Computed properties of AuAsO3 (C2/m)

The starting structure is a calculated one from the Open Quantum Materials Database.

Method
Our DFT code relaxed the cell in r2SCAN, with our DFT code's soft PAW datasets, plane waves to 500 eV, Gaussian smearing of 0.02 eV. That geometry also served for the hybrid HSE06 (our DFT code) and the hybrid HISS+SOC (our DFT code). A copy was also relaxed with PBEsol (our DFT code).

Computing times, on virtual CPUs of a shared AMD EPYC server
Method | k-points | One run
r2SCAN (our DFT code) | 6×6×4 | 49 s on 1 CPU
r2SCAN (VASP) | 6×6×4 | not given
PBEsol (our DFT code) | 6×6×4 | 34 s on 1 CPU
r2SCAN+rVV10 (VASP) | 6×6×4 | not given
HLE17 (VASP) | 6×6×4 | not given
HSE06 (our DFT code) | 4×4×3 | 60 s on 1 CPU
HISS+SOC (our DFT code) | 4×4×3 | 1.9 min on 4 CPUs
One run is the wall time to compute the 10-atom cell from scratch, at fixed geometry with those k-points, plus any analysis of its bands, orbitals and charges, which differs between methods. Semilocal runs correct the energies, forces and stresses of HSE06 (our DFT code) and HISS+SOC (our DFT code) for a coarse k-mesh, and a single run's time leaves them out.

HISS is a doubly range-separated hybrid on PBE, with exact exchange only at middle range. The HSE06 k-mesh is coarse, which can put its gap about 0.1 eV off.

Structure
The crystal is monoclinic (C2/m). Its primitive cell in extended XYZ format, in Å:
10
Lattice="2.4882 -4.2035 0.0048 2.4882 4.2035 0.0048 -1.5928 0 6.1214" pbc="T T T"
O 1.112 0 4.119
O 2.271 0 2.012
O 2.614 -2.631 2.073
O 0.77 2.631 4.058
O 0.77 -2.631 4.058
O 2.614 2.631 2.073
As 1.692 -1.347 3.065
As 1.692 1.347 3.065
Au 2.488 -2.758 0.005
Au 2.488 2.758 0.005

As has 6 O at 1.81 to 1.87 Å.

Stability
At 0 K, PBEsol finds no imaginary vibration at the zone centre.

Properties
Property | Method and value
Band gap (eV) | r2SCAN gives 0.00, HSE06 gives 0.33, PBEsol gives 0.00, HISS+SOC gives 0.83
Formation energy (eV/atom) | r2SCAN gives −0.835, PBEsol gives −0.795
Volume per atom (Å³) | r2SCAN gives 12.81, PBEsol gives 12.87
Bulk modulus (GPa) | PBEsol gives 110
Harmonic-mean electron mass (m_e) | HSE06 gives 0.351, HISS+SOC gives 0.405
Harmonic-mean hole mass (m_e) | HSE06 gives 0.75, HISS+SOC gives 0.83
Shear modulus (GPa) | PBEsol gives 41
Debye temperature from elasticity (K) | PBEsol gives 317
Highest TO phonon at Γ (cm⁻¹) | PBEsol gives 714

It has no band gap in r2SCAN.